Relaxed structures: CdZn3O4

In CdZn3O4, one Zn atom in 12 (site 2 of 3) was replaced by Cu or Ga. All runs used one cell of 32 atoms, in which the atoms and the lattice relaxed.

Cu substituting for Zn (site 2 of 3) in CdZn3O4 (P3m1), 1 in 12, spin-polarized, relaxed in PBEsol (Quantum ESPRESSO):
{"group": "P3m1", "cell": {"a": 6.58, "c": 10.861}, "sites": [["Cd", "1b", "1/3", "2/3", 0.7561], ["Cd", "3d", 0.3333, 0.1666, 0.758], ["Cu", "1a", 0, 0, 0.0139], ["O", "1a", 0, 0, 0.1933], ["O", "1a", 0, 0, 0.6661], ["O", "1b", "1/3", "2/3", 0.4316], ["O", "1b", "1/3", "2/3", 0.9587], ["O", "3d", 0.0002, 0.5001, 0.1951], ["O", "3d", 0.3329, 0.1664, 0.4306], ["O", "3d", 0.3345, 0.1672, 0.9601], ["O", "3d", 0.5005, 0.001, 0.6656], ["Zn", "1a", 0, 0, 0.4877], ["Zn", "1b", "1/3", "2/3", 0.251], ["Zn", "3d", 0.0003, 0.5002, 0.0143], ["Zn", "3d", 0.3333, 0.1666, 0.25], ["Zn", "3d", 0.5001, 0.0003, 0.487]]}

Ga substituting for Zn (site 2 of 3) in CdZn3O4 (P3m1), 1 in 12, relaxed in PBEsol (Quantum ESPRESSO):
{"group": "P3m1", "cell": {"a": 6.571, "c": 10.963}, "sites": [["Cd", "1b", "1/3", "2/3", 0.755], ["Cd", "3d", 0.3338, 0.1669, 0.7559], ["Ga", "1a", 0, 0, 0.0163], ["O", "1a", 0, 0, 0.1876], ["O", "1a", 0, 0, 0.665], ["O", "1b", "1/3", "2/3", 0.4306], ["O", "1b", "1/3", "2/3", 0.9577], ["O", "3d", 0.0004, 0.5002, 0.194], ["O", "3d", 0.3183, 0.1591, 0.9637], ["O", "3d", 0.3323, 0.1662, 0.4294], ["O", "3d", 0.5005, 0.001, 0.6642], ["Zn", "1a", 0, 0, 0.4885], ["Zn", "1b", "1/3", "2/3", 0.2527], ["Zn", "3d", 0, 0.5, 0.4875], ["Zn", "3d", 0.0045, 0.5023, 0.0153], ["Zn", "3d", 0.3377, 0.1689, 0.2522]]}
